Tetragonal PdPt3Ni4Sn8 from first principles

PdPt3Ni4Sn8 was built from PdNiSi2 (Pmm2; itself made from NiSi by substitution) by replacing Si by Sn, then replacing 75% of the Pd by Pt in an ordered pattern.

Structure relaxed by r2SCAN in the program VASP. Relaxed separately: PBEsol (VASP), the machine-learned potential PET-OMat-S and vdW-DF2 (VASP).

Computing times, on virtual CPUs of a shared Intel Xeon server
Method | k-points | One run
r2SCAN (VASP) | 5×5×5 | 2.6 min on 16 CPUs
PBEsol (VASP) | 5×5×5 | 1.9 min on 4 CPUs
vdW-DF2 (VASP) | 5×5×5 | 3 min on 8 CPUs
PET-OMat-S | n/a | under 1 s on 1 CPU
One run is the wall time to compute the 16-atom cell from scratch, at fixed geometry with those k-points, plus any analysis of its bands, orbitals and charges, which differs between methods.

A machine-learned potential finds that this structure, once disturbed, distorts and gains at least 70 meV per atom. The properties listed below are for a state with no moment on Ni. vdW-DF2 is the second nonlocal van der Waals functional, made for molecules. The density of states is a broadened average over interpolated bands, and can be 20% or more from the value at the Fermi level itself.

The crystal is tetragonal (I4mm). Its primitive cell in fractional coordinates:
a, b, c = 7.369, 7.369, 7.467 Å; α, β, γ = 119.57°, 60.43°, 90°
Sn 0.9115 0.0885 0.177
Sn 0.9086 0.5914 0.1827
Sn 0.4086 0.0914 0.1827
Sn 0.4103 0.5897 0.1793
Sn 0.8365 0.1635 0.8257
Sn 0.8365 0.6622 0.8257
Sn 0.3378 0.1635 0.8257
Sn 0.3378 0.6622 0.8257
Ni 0.0872 0.9128 0.3268
Ni 0.0872 0.414 0.3268
Ni 0.586 0.9128 0.3268
Ni 0.586 0.414 0.3268
Pt 0.6672 0.3328 0.6656
Pt 0.6653 0.8347 0.6695
Pt 0.1653 0.3347 0.6695
Pd 0.1681 0.8319 0.6639

At 0 K, PET-OMat-S finds it unstable against strain.

Method | Formation energy (eV/atom) | Volume per atom (Å³) | Density of states within 0.4 eV of E_F (states/eV per atom)
r2SCAN | −0.188 | 18.15 | 0.36
PBEsol | −0.263 | 17.71 | 0.38
PET-OMat-S | −0.232 | 18.50 | n/a
vdW-DF2 | −0.108 | 21.68 | 0.48

It has no band gap in r2SCAN.